Crystal record: CoZn2Al6 (P-62m)

This crystal was derived from CoGa2Al6 (P-62m) by replacing Ga by Zn.

r2SCAN: meta-GGA DFT (our DFT code), gave the structure
HSE06: hybrid DFT (our DFT code), at the r2SCAN geometry
PBEsol: plane-wave DFT (our DFT code), relaxed for itself
SevenNet-0: machine-learned potential, relaxed for itself

Computing times, on virtual CPUs of a shared AMD EPYC server
Method | k-points | One run
r2SCAN (our DFT code) | 5×5×9 | 25 s on 1 CPU
PBEsol (our DFT code) | 5×5×9 | 18 s on 1 CPU
SCAN (VASP) | 5×5×9 | not given
HSE06 (our DFT code) | 5×5×9 | 76 s on 4 CPUs
HISS (our DFT code) | 5×5×9 | 70 s on 4 CPUs
SevenNet-0 | n/a | under 1 s on 1 CPU
PBEsol+DMFT (w2dynamics) | 12×6×6 | not given
One run is the wall time to compute the 9-atom cell from scratch, at fixed geometry with those k-points, plus any analysis of its bands, orbitals and charges, which differs between methods. DMFT's k-points and times are for primitive cells, which can have fewer atoms, and one run covers its bands and all the iterations of its loop.

The properties listed below are for a state with no moment on Co. HSE06 tends to make a metal's bands too wide and its moments too large, so a GGA is often nearer to measurement. The density of states is a broadened average over interpolated bands, and can be 20% or more from the value at the Fermi level itself.

The crystal is hexagonal (P-62m). Its primitive cell in extended XYZ format, in Å:
9
Lattice="6.9929 0 0 -3.4965 6.0561 0 0 0 3.1298" pbc="T T T"
Al -2.219 3.843 0
Al 4.438 0 0
Al 1.278 2.213 0
Al -0.92 1.594 1.565
Al 1.841 0 1.565
Al 2.576 4.462 1.565
Co 0 0 0
Zn 3.496 2.019 1.565
Zn 0 4.037 1.565

Property | r2SCAN | HSE06 | PBEsol | SevenNet-0
Formation energy (eV/atom) | −0.099 | n/a | −0.142 | −0.186
Volume per atom (Å³) | 14.73 | n/a | 14.80 | 15.93
Bulk modulus (GPa) | n/a | n/a | 91 | 64
Density of states at E_F (states/eV per atom) | 0.38 | 0.31 | 0.40 | n/a
Highest phonon at Γ (cm⁻¹) | n/a | n/a | 330 | 261

It has no band gap in r2SCAN, and the states at the Fermi level are mainly Al p and Co d. It has none in HSE06 or HISS either. Dynamical mean-field theory (PBEsol+DMFT in w2dynamics; U = 7.3 eV and J = 0.88 eV on Co d) describes the paramagnet at 600 K. Such results depend on U and J. The paramagnet is a Fermi liquid. It has a mass enhancement of 1.1 and no large unscreened d moment.

At 0 K, PBEsol finds an imaginary vibration in a supercell of 144 atoms, which may only come from too few k-points, though PBEsol in the program Quantum ESPRESSO finds no imaginary vibration at the zone centre.